Triclinic PtPd3Te2Se6 from first principles

This crystal was modelled from PtPd3Te8 (C2/m) by replacing 75% of the Te by Se in an ordered pattern.

Method
VASP relaxed the cell in r2SCAN+D3(BJ), with PBE PAW potentials (Se, Pd, Te, Pt), a 450 eV cutoff, Gaussian smearing of 0.1 eV. A copy was also relaxed with rev-vdW-DF2 (Quantum ESPRESSO).

Computing times, on virtual CPUs of a shared Intel Xeon server
Method | k-points | One run
r2SCAN+D3(BJ) (VASP) | 6×6×5 | not given
r2SCAN+D3(BJ) (GPAW) | 6×6×5 | 23 min on 8 CPUs
rev-vdW-DF2 (Quantum ESPRESSO) | 6×6×5 | not given
OFR2 (VASP) | 6×6×5 | not given
One run is the wall time to compute the 12-atom cell from scratch, at fixed geometry with those k-points, plus any analysis of its bands, orbitals and charges, which differs between methods.

The density of states is a broadened average over interpolated bands, and can be 20% or more from the value at the Fermi level itself.

Properties
Property | r2SCAN+D3(BJ) | rev-vdW-DF2
Formation energy (eV/atom) | −0.357 | −0.306
Volume per atom (Å³) | 21.02 | 21.34
Density of states within 0.4 eV of E_F (states/eV per atom) | 0.38 | 0.43

It has no band gap in r2SCAN+D3(BJ), and the states at the Fermi level are mainly Se p and Pd d.

Structure
Triclinic, P1 (No. 1), with a = 6.283 Å, b = 6.292 Å, c = 7.620 Å, α = 107.5°, β = 107.7°, γ = 105.2°
Pd (0.992, 0.999, 0.998), (0.992, 0.998, 0.498), (0.504, 0.507, 0.503)
Te (0.311, 0.027, 0.335), (0.312, 0.027, 0.836)
Se (0.693, 0.970, 0.666), (0.208, 0.454, 0.667), (0.793, 0.546, 0.333), (0.690, 0.966, 0.163), (0.796, 0.544, 0.838), (0.206, 0.458, 0.164)
Pt (0.504, 0.505, 0.002)